Relaxed structures: Os2B3C

Hydrostatic pressure was applied to Os2B3C. The atoms and the lattice relaxed at each pressure.

Os2B3C (Pmn21), at 4 GPa, relaxed in PBE (VASP):
{"group": "Pmn2_1", "cell": {"a": 2.835, "b": 8.298, "c": 4.599}, "sites": [["B", "2a", 0, 0.0662, 0.1861], ["B", "2a", 0, 0.0705, 0.799], ["B", "2a", 0, 0.5587, 0.8283], ["C", "2a", 0, 0.5569, 0.1918], ["Os", "2a", 0, 0.3157, 0.0068], ["Os", "2a", 0, 0.8327, 0.988]]}

Os2B3C (Pmn21), at 8 GPa, relaxed in PBE (VASP):
{"group": "Pmn2_1", "cell": {"a": 2.823, "b": 8.263, "c": 4.582}, "sites": [["B", "2a", 0, 0.066, 0.1865], ["B", "2a", 0, 0.0703, 0.7996], ["B", "2a", 0, 0.5588, 0.8273], ["C", "2a", 0, 0.5574, 0.1914], ["Os", "2a", 0, 0.3157, 0.0066], ["Os", "2a", 0, 0.8318, 0.9885]]}

Os2B3C (Pmn21), at 12 GPa, relaxed in PBE (VASP):
{"group": "Pmn2_1", "cell": {"a": 2.812, "b": 8.232, "c": 4.565}, "sites": [["B", "2a", 0, 0.0658, 0.187], ["B", "2a", 0, 0.07, 0.8003], ["B", "2a", 0, 0.5586, 0.8262], ["C", "2a", 0, 0.5575, 0.191], ["Os", "2a", 0, 0.3155, 0.0064], ["Os", "2a", 0, 0.8311, 0.9892]]}
